Hexagonal Ba3Gd2Al5Sn from first principles

The starting structure is that of Ba5Al5Sn (P-6m2), with the Ba on one of its sites replaced by Gd.

Method
VASP relaxed the atoms and the lattice in PBE+U, with PBE PAW potentials (Al, Sn_d, Ba_sv_GW, Gd), a 520 eV cutoff, Gaussian smearing of 0.1 eV, U = 6 eV on Gd f and 5×5×3 k-points along the computed cell's own vectors. The spins are collinear and spin–orbit coupling is left out, so no moment has an orbital part. An atom's moment is the part within a sphere round it, so the atoms' moments needn't add up to the cell's. In a test, a search of spin orders like the one below ended with antiparallel spins for three in four known antiferromagnets, and with parallel ones for seven in eight ferromagnets.

Computing times, on virtual CPUs of a shared server
Method | k-points | Work | Runs | Total CPU time
PBE+U (VASP) | 5×5×3 | 1 cell of 11 atoms, relaxed | 7 | 20 h
A total includes any relaxation, mostly from another method's geometry, and further runs for band edges, spin states, other properties or references, whose cells and meshes can differ.

The PBE+U formation energy is against the pure elements, each relaxed by the same method, and has no fitted corrections. In a test on known compounds, such values lay typically 0.05 eV per atom from measured enthalpies, and over 0.18 in one case of ten. It doesn't show whether the crystal is stable against other compounds.

Structure
The crystal is hexagonal, P-6m2 (No. 187), with a = 5.906 Å, c = 10.734 Å. These and the sites are of the conventional cell, and the computed one has 11 atoms.

Element | Site | Position | Spin moment in PBE+U (μB)
Al | 3k | 0.1779, 0.3559, 1/2 | −0.01
Al | 2g | 0, 0, 0.3086 | −0.02
Sn | 1e | 2/3, 1/3, 0 | −0.08
Ba | 2i | 2/3, 1/3, 0.3216 | 0.02
Ba | 1a | 0, 0, 0 | 0.00
Gd | 2h | 1/3, 2/3, 0.2266 | 7.07

Results
Net spin moment of the 11-atom cell: PBE+U gives 15.22 μB
Formation energy: PBE+U gives −0.225 eV/atom
Volume: PBE+U gives 29.48 Å³ per atom

In PBE+U the state given has parallel spins, and no gap or one of under 0.1 eV. Its spins started with sizes of 7 μB on Gd. The crystal was first relaxed from a start with parallel spins, and two other patterns of signs were then tried at that geometry. The first state is the one given. The nearest other had antiparallel spins that cancel, and lay 12 meV per atom of Gd above it. An order that wasn't tried may lie lower. The relaxation kept the symmetry of the atoms and their starting spins. Any distortions of under 0.02 Å were then averaged out.